Crystal record: Ni21B6Sb2 (Fm-3m)

The starting structure is Materials Project mp-10123.

Method
VASP relaxed the atoms and the lattice in PBE, with PBE PAW potentials (B, Ni_pv, Sb), a 520 eV cutoff, Gaussian smearing of 0.1 eV and 4×4×4 k-points along the computed cell's own vectors. The spins are collinear and spin–orbit coupling is left out, so no moment has an orbital part. An atom's moment is the part within a sphere round it, so the atoms' moments needn't add up to the cell's.

Computing times, on virtual CPUs of a shared Intel Xeon server
Method | k-points | Work | Runs | Total CPU time
PBE (VASP) | 4×4×4 | 1 cell of 29 atoms, relaxed | 2 | 85 min
A total includes any relaxation, mostly from another method's geometry, and further runs for band edges, spin states, other properties or references, whose cells and meshes can differ.

The PBE formation energy is against the pure elements, each relaxed by the same method, and has no fitted corrections. In a test on known compounds, such values lay typically 0.05 eV per atom from measured enthalpies, and over 0.18 in one case of ten. It doesn't show whether the crystal is stable against other compounds.

Results
Property | Method and value
Net spin moment of the 29-atom cell | PBE gives 0.01 μB
Formation energy | PBE gives −0.261 eV/atom
Volume | PBE gives 10.18 Å³ per atom

In PBE the state given has no atom with a moment of 0.1 μB or more, and no gap or one of under 0.1 eV. Its spins started with sizes of 1.5 μB on Ni. The crystal was relaxed from a start with parallel spins. No antiparallel start was tried, and one might keep its moments. The relaxation kept the symmetry of the atoms and their starting spins. Any distortions of under 0.02 Å were then averaged out.

Structure
The crystal is cubic (Fm-3m). Its 29-atom cell in extended XYZ format, in Å:
29
Lattice="0 5.2849 5.2849 5.2849 0 5.2849 5.2849 5.2849 0" pbc="T T T"
B 5.285 5.285 7.697
B 5.285 7.697 5.285
B 5.285 2.873 5.285
B 2.873 5.285 5.285
B 7.697 5.285 5.285
B 5.285 5.285 2.873
Ni 3.509 3.509 0
Ni 4.063 4.063 6.507
Ni 6.507 4.063 6.507
Ni 1.776 3.509 5.285
Ni 5.285 3.509 1.776
Ni 0 3.509 3.509
Ni 1.776 1.776 0
Ni 1.776 0 1.776
Ni 3.509 5.285 1.776
Ni 1.776 5.285 3.509
Ni 0 1.776 1.776
Ni 3.509 0 3.509
Ni 6.507 6.507 4.063
Ni 5.285 1.776 3.509
Ni 3.509 1.776 5.285
Ni 0 0 0
Ni 4.063 6.507 4.063
Ni 6.507 4.063 4.063
Ni 4.063 4.063 4.063
Ni 4.063 6.507 6.507
Ni 6.507 6.507 6.507
Sb 2.642 2.642 2.642
Sb 7.927 7.927 7.927

Spin moments in μB, in the same order of atoms:
PBE: 0.00 0.00 0.00 0.00 0.00 0.00 0.00 0.00 0.00 0.00 0.00 0.00 0.00 0.00 0.00 0.00 0.00 0.00 0.00 0.00 0.00 0.00 0.00 0.00 0.00 0.00 0.00 0.00 0.00

Experiment
The measured lattice constant a is 10.585 Å (Crystallography Open Database entry 1511628, 1965), while PBE gives 10.570 Å.